Relaxed structures: CdTeMoO6

Biaxial strain was applied to CdTeMoO6 in the (001) plane. Positive strain is tensile. The atoms and the rest of the lattice relaxed, so that the only stress is the imposed one.

CdTeMoO6 (P-421m), relaxed in PBE+D3(BJ):
{"group": "P-42_1m", "cell": {"a": 5.298, "c": 9.085}, "sites": [["Cd", "2b", 0, 0, 0.5], ["Mo", "2c", 0, 0.5, 0.8174], ["O", "4e", 0.1825, 0.3175, 0.933], ["O", "4e", 0.1942, 0.6942, 0.3747], ["O", "4e", 0.2166, 0.7166, 0.7157], ["Te", "2c", 0, 0.5, 0.2381]]}

CdTeMoO6 (P-421m), -1% biaxial strain in the (001) plane, relaxed in PBE+D3(BJ):
{"group": "P-42_1m", "cell": {"a": 5.245, "c": 9.154}, "sites": [["Cd", "2b", 0, 0, 0.5], ["Mo", "2c", 0, 0.5, 0.8183], ["O", "4e", 0.1846, 0.3154, 0.9328], ["O", "4e", 0.1959, 0.6959, 0.3734], ["O", "4e", 0.2168, 0.7168, 0.716], ["Te", "2c", 0, 0.5, 0.2372]]}

CdTeMoO6 (P-421m), +1% biaxial strain in the (001) plane, relaxed in PBE+D3(BJ):
{"group": "P-42_1m", "cell": {"a": 5.351, "c": 9.018}, "sites": [["Cd", "2b", 0, 0, 0.5], ["Mo", "2c", 0, 0.5, 0.8166], ["O", "4e", 0.1805, 0.3195, 0.9331], ["O", "4e", 0.1925, 0.6925, 0.3761], ["O", "4e", 0.2162, 0.7162, 0.7154], ["Te", "2c", 0, 0.5, 0.2391]]}

CdTeMoO6 (P-421m), +2% biaxial strain in the (001) plane, relaxed in PBE+D3(BJ):
{"group": "P-42_1m", "cell": {"a": 5.404, "c": 8.954}, "sites": [["Cd", "2b", 0, 0, 0.5], ["Mo", "2c", 0, 0.5, 0.8158], ["O", "4e", 0.1785, 0.3215, 0.9333], ["O", "4e", 0.1908, 0.6908, 0.3775], ["O", "4e", 0.2157, 0.7157, 0.7151], ["Te", "2c", 0, 0.5, 0.24]]}

CdTeMoO6 (P-421m), +2% biaxial strain in the (001) plane, relaxed in r2SCAN+rVV10:
{"group": "P-42_1m", "cell": {"a": 5.367, "c": 8.872}, "sites": [["Cd", "2b", 0, 0, 0.5], ["Mo", "2c", 0, 0.5, 0.8136], ["O", "4e", 0.1783, 0.3217, 0.9319], ["O", "4e", 0.1905, 0.6905, 0.3773], ["O", "4e", 0.2169, 0.7169, 0.7126], ["Te", "2c", 0, 0.5, 0.2405]]}

CdTeMoO6 (P-421m), +2% biaxial strain in the (001) plane, other dimensions held, relaxed in PBE+D3(BJ):
{"group": "P-42_1m", "cell": {"a": 5.404, "c": 9.085}, "sites": [["Cd", "2b", 0, 0, 0.5], ["Mo", "2c", 0, 0.5, 0.8145], ["O", "4e", 0.1788, 0.3212, 0.9298], ["O", "4e", 0.1903, 0.6903, 0.3789], ["O", "4e", 0.2157, 0.7157, 0.7147], ["Te", "2c", 0, 0.5, 0.2428]]}
